Relaxed structures: Ta2Pd

In Ta2Pd, every Pd atom was replaced by Ni, Ag or Au. Each began in the structure of Ta2Pd, and the atoms and the lattice relaxed within its symmetry.

Ta2Pd (P4/nmm), relaxed in vdW-DF3-opt2 (Quantum ESPRESSO):
{"group": "P4/nmm", "origin": 2, "cell": {"a": 3.29, "c": 9.35}, "sites": [["Pd", "2c", 0.25, 0.25, 0.5853], ["Ta", "2c", 0.25, 0.25, 0.2653], ["Ta", "2c", 0.25, 0.25, 0.915]]}

Ta2Pd (P4/nmm), relaxed in HISS+SOC (our DFT code):
{"group": "P4/nmm", "origin": 2, "cell": {"a": 3.259, "c": 9.533}, "sites": [["Pd", "2c", 0.25, 0.25, 0.5859], ["Ta", "2c", 0.25, 0.25, 0.2674], ["Ta", "2c", 0.25, 0.25, 0.913]]}

Ta2Ni (P4/nmm), relaxed in r2SCAN (our DFT code):
{"group": "P4/nmm", "origin": 2, "cell": {"a": 3.202, "c": 9.073}, "sites": [["Ni", "2c", 0.25, 0.25, 0.5733], ["Ta", "2c", 0.25, 0.25, 0.285], ["Ta", "2c", 0.25, 0.25, 0.9089]]}

Ta2Ni (P4/nmm), relaxed in PBEsol (our DFT code):
{"group": "P4/nmm", "origin": 2, "cell": {"a": 3.187, "c": 9.011}, "sites": [["Ni", "2c", 0.25, 0.25, 0.5731], ["Ta", "2c", 0.25, 0.25, 0.2842], ["Ta", "2c", 0.25, 0.25, 0.9091]]}

Ta2Ni (P4/nmm), relaxed in HISS+SOC (our DFT code):
{"group": "P4/nmm", "origin": 2, "cell": {"a": 3.143, "c": 9.45}, "sites": [["Ni", "2c", 0.25, 0.25, 0.5712], ["Ta", "2c", 0.25, 0.25, 0.2944], ["Ta", "2c", 0.25, 0.25, 0.9019]]}

Ta2Ag (P4/nmm), relaxed in PBEsol (our DFT code):
{"group": "P4/nmm", "origin": 2, "cell": {"a": 3.319, "c": 9.414}, "sites": [["Ag", "2c", 0.25, 0.25, 0.5787], ["Ta", "2c", 0.25, 0.25, 0.252], ["Ta", "2c", 0.25, 0.25, 0.9149]]}

Ta2Ag (P4/nmm), relaxed in vdW-DF3-opt2 (Quantum ESPRESSO):
{"group": "P4/nmm", "origin": 2, "cell": {"a": 3.337, "c": 9.456}, "sites": [["Ag", "2c", 0.25, 0.25, 0.5791], ["Ta", "2c", 0.25, 0.25, 0.2514], ["Ta", "2c", 0.25, 0.25, 0.9148]]}

Ta2Ag (P4/nmm), relaxed in HSE06 (our DFT code):
{"group": "P4/nmm", "origin": 2, "cell": {"a": 3.342, "c": 9.53}, "sites": [["Ag", "2c", 0.25, 0.25, 0.5792], ["Ta", "2c", 0.25, 0.25, 0.2495], ["Ta", "2c", 0.25, 0.25, 0.915]]}

Ta2Ag (P4/nmm), relaxed in HISS+SOC (our DFT code):
{"group": "P4/nmm", "origin": 2, "cell": {"a": 3.326, "c": 9.591}, "sites": [["Ag", "2c", 0.25, 0.25, 0.5795], ["Ta", "2c", 0.25, 0.25, 0.2497], ["Ta", "2c", 0.25, 0.25, 0.9151]]}

Ta2Au (P4/nmm), relaxed in HISS+SOC (our DFT code):
{"group": "P4/nmm", "origin": 2, "cell": {"a": 3.338, "c": 9.445}, "sites": [["Au", "2c", 0.25, 0.25, 0.5835], ["Ta", "2c", 0.25, 0.25, 0.2579], ["Ta", "2c", 0.25, 0.25, 0.9143]]}

Ta2Ag (P4/nmm), held on the lattice of Ta2Pd, relaxed in r2SCAN (our DFT code):
{"group": "P4/nmm", "origin": 2, "cell": {"a": 3.287, "c": 9.389}, "sites": [["Ag", "2c", 0.25, 0.25, 0.5781], ["Ta", "2c", 0.25, 0.25, 0.2528], ["Ta", "2c", 0.25, 0.25, 0.915]]}

Ta2Ag (P4/nmm), held on the lattice of Ta2Pd, relaxed in PBEsol (our DFT code):
{"group": "P4/nmm", "origin": 2, "cell": {"a": 3.273, "c": 9.289}, "sites": [["Ag", "2c", 0.25, 0.25, 0.5779], ["Ta", "2c", 0.25, 0.25, 0.2536], ["Ta", "2c", 0.25, 0.25, 0.9148]]}

Ta2Ag (P4/nmm), held on the lattice of Ta2Pd, relaxed in HISS+SOC (our DFT code):
{"group": "P4/nmm", "origin": 2, "cell": {"a": 3.253, "c": 9.569}, "sites": [["Ag", "2c", 0.25, 0.25, 0.5787], ["Ta", "2c", 0.25, 0.25, 0.2521], ["Ta", "2c", 0.25, 0.25, 0.9156]]}
